Relaxed structures: Pd2Si

Hydrostatic pressure was applied to Pd2Si. The atoms and the lattice relaxed at each pressure.

Pd2Si (Pnnm), at 5 GPa, relaxed in r2SCAN (VASP):
{"group": "Pnnm", "cell": {"a": 4.272, "b": 7.243, "c": 2.806}, "sites": [["Pd", "4g", 0.1372, 0.6692, 0], ["Si", "2a", 0, 0, 0]]}

Pd2Si (Pnnm), at 5 GPa, relaxed in PBEsol (VASP):
{"group": "Pnnm", "cell": {"a": 4.136, "b": 7.349, "c": 2.77}, "sites": [["Pd", "4g", 0.1228, 0.6685, 0], ["Si", "2a", 0, 0, 0]]}

Pd2Si (Pnnm), at 10 GPa, relaxed in r2SCAN (VASP):
{"group": "Pnnm", "cell": {"a": 4.196, "b": 7.247, "c": 2.774}, "sites": [["Pd", "4g", 0.1297, 0.6689, 0], ["Si", "2a", 0, 0, 0]]}

Pd2Si (Pnnm), at 10 GPa, relaxed in PBEsol (VASP) (doubtful: it relaxed to a cell whose proportions differ from the given one's by over 8%):
{"group": "Pnnm", "cell": {"a": 3.991, "b": 7.458, "c": 2.743}, "sites": [["Pd", "4g", 0.1096, 0.6668, 0], ["Si", "2a", 0, 0, 0]]}

Pd2Si (started in Pnnm), at 15 GPa, relaxed in r2SCAN (VASP):
{"group": "Immm", "cell": {"a": 2.886, "b": 2.894, "c": 9.413}, "sites": [["Pd", "4i", 0, 0, 0.3549], ["Si", "2a", 0, 0, 0]]}

Pd2Si (started in Pnnm), at 15 GPa, relaxed in PBEsol (VASP):
{"group": "Immm", "cell": {"a": 2.879, "b": 2.885, "c": 9.318}, "sites": [["Pd", "4i", 0, 0, 0.3541], ["Si", "2a", 0, 0, 0]]}
